Relaxed structures: K10N3Cl

In K10N3Cl, every Cl atom was replaced by Br or I. Each began in the structure of K10N3Cl, and the atoms and the lattice relaxed within its symmetry.

K10N3Cl (P-6m2), unstable to distortion according to a learned potential, relaxed in PBEsol (VASP) (doubtful):
{"group": "P-6m2", "cell": {"a": 10.319, "c": 5.392}, "sites": [["Cl", "1b", 0, 0, 0.5], ["K", "1c", "1/3", "2/3", 0], ["K", "3j", 0.1566, 0.3132, 0], ["K", "3j", 0.4322, 0.2161, 0], ["K", "3k", 0.0188, 0.5094, 0.5], ["N", "3j", 0.0206, 0.5103, 0]]}
